Computed properties of Nb4Si3GeSe4 (I-42m)

This crystal was derived from NbSiSe (P4/nmm) by replacing 25% of the Si by Ge in an ordered pattern.

Method
We optimised the atoms and lattice with plane-wave r2SCAN+D3(BJ) in our DFT code, keeping the symmetry. We then ran LDA (VASP) on the result. For comparison we relaxed it with rVV10 (our DFT code) and optPBE-vdW (VASP).

Computing times, on virtual CPUs of a shared AMD EPYC server
Method | k-points | One run
r2SCAN+D3(BJ) (our DFT code) | 6×6×6 | 93 s on 1 CPU
rVV10 (our DFT code) | 6×6×6 | 51 s on 1 CPU
LDA (VASP) | 6×6×6 | not given
optPBE-vdW (VASP) | 6×6×6 | not given
r2SCAN (our DFT code) | 6×6×6 | 53 s on 1 CPU
One run is the wall time to compute the 12-atom cell from scratch, at fixed geometry with those k-points, plus any analysis of its bands, orbitals and charges, which differs between methods.

optPBE-vdW is a nonlocal van der Waals functional whose exchange was fitted to molecular dimers. The density of states is a broadened average over interpolated bands, and can be 20% or more from the value at the Fermi level itself.

Structure
The crystal is tetragonal (I-42m). Its primitive cell in POSCAR format:
Nb4Si3GeSe4
1.0
-3.441 3.441 0
-3.441 -3.441 0
3.441 0 9.3212
Ge Si Se Nb
1 3 4 4
Direct
0 0 0
0.5 0.5 0
0 0.5 0
0.5 0 0
0.0762 0.0762 0.6564
0.5802 0.5802 0.6564
0.4198 0.9238 0.3436
0.9238 0.4198 0.3436
0.8519 0.8519 0.2148
0.3629 0.3629 0.2148
0.6371 0.1481 0.7852
0.1481 0.6371 0.7852

Properties
Formation energy (eV/atom): r2SCAN+D3(BJ) gives −0.722, rVV10 gives −0.535, optPBE-vdW gives −0.582
Volume per atom (Å³): r2SCAN+D3(BJ) gives 18.40, rVV10 gives 19.29, optPBE-vdW gives 19.41
Bulk modulus (GPa): rVV10 gives 62
Density of states within 0.4 eV of E_F (states/eV per atom): r2SCAN+D3(BJ) gives 0.41, rVV10 gives 0.47, LDA gives 0.46, optPBE-vdW gives 0.46
Shear modulus (GPa): rVV10 gives 36

It has no band gap in r2SCAN+D3(BJ), and the states at the Fermi level are mainly Nb d.

Stability
At 0 K, r2SCAN+D3(BJ) finds no imaginary vibration at the zone centre.